Relaxed structures: WMoN2

In WMoN2, every Mo atom was replaced by V or Hf. Each began in the structure of WMoN2, and the atoms and the lattice relaxed within its symmetry.

WMoN2 (P-6m2), relaxed in RPBE (Quantum ESPRESSO):
{"group": "P-6m2", "cell": {"a": 2.882, "c": 5.785}, "sites": [["Mo", "1a", 0, 0, 0], ["N", "2i", "2/3", "1/3", 0.26], ["W", "1b", 0, 0, 0.5]]}

WMoN2 (P-6m2), relaxed in PBE (CP2K):
{"group": "P-6m2", "cell": {"a": 2.869, "c": 5.774}, "sites": [["Mo", "1a", 0, 0, 0], ["N", "2i", "2/3", "1/3", 0.2632], ["W", "1b", 0, 0, 0.5]]}

WVN2 (P-6m2), relaxed in RPBE (Quantum ESPRESSO):
{"group": "P-6m2", "cell": {"a": 2.842, "c": 5.525}, "sites": [["N", "2i", "2/3", "1/3", 0.2455], ["V", "1a", 0, 0, 0], ["W", "1b", 0, 0, 0.5]]}

WHfN2 (P-6m2), relaxed in RPBE (Quantum ESPRESSO):
{"group": "P-6m2", "cell": {"a": 2.959, "c": 5.947}, "sites": [["Hf", "1a", 0, 0, 0], ["N", "2i", "2/3", "1/3", 0.2753], ["W", "1b", 0, 0, 0.5]]}

WHfN2 (P-6m2), relaxed in PBE (CP2K):
{"group": "P-6m2", "cell": {"a": 2.939, "c": 5.884}, "sites": [["Hf", "1a", 0, 0, 0], ["N", "2i", "2/3", "1/3", 0.2734], ["W", "1b", 0, 0, 0.5]]}

WHfN2 (P-6m2), held on the lattice of WMoN2, relaxed in PBEsol (our DFT code):
{"group": "P-6m2", "cell": {"a": 2.846, "c": 5.701}, "sites": [["Hf", "1a", 0, 0, 0], ["N", "2i", "2/3", "1/3", 0.2695], ["W", "1b", 0, 0, 0.5]]}

WHfN2 (P-6m2), held on the lattice of WMoN2, relaxed in RPBE (Quantum ESPRESSO):
{"group": "P-6m2", "cell": {"a": 2.883, "c": 5.784}, "sites": [["Hf", "1a", 0, 0, 0], ["N", "2i", "2/3", "1/3", 0.271], ["W", "1b", 0, 0, 0.5]]}

WHfN2 (P-6m2), held on the lattice of WMoN2, relaxed in r2SCAN (our DFT code):
{"group": "P-6m2", "cell": {"a": 2.859, "c": 5.741}, "sites": [["Hf", "1a", 0, 0, 0], ["N", "2i", "2/3", "1/3", 0.2713], ["W", "1b", 0, 0, 0.5]]}

WHfN2 (P-6m2), held on the lattice of WMoN2, relaxed in PBE (CP2K):
{"group": "P-6m2", "cell": {"a": 2.869, "c": 5.774}, "sites": [["Hf", "1a", 0, 0, 0], ["N", "2i", "2/3", "1/3", 0.2705], ["W", "1b", 0, 0, 0.5]]}
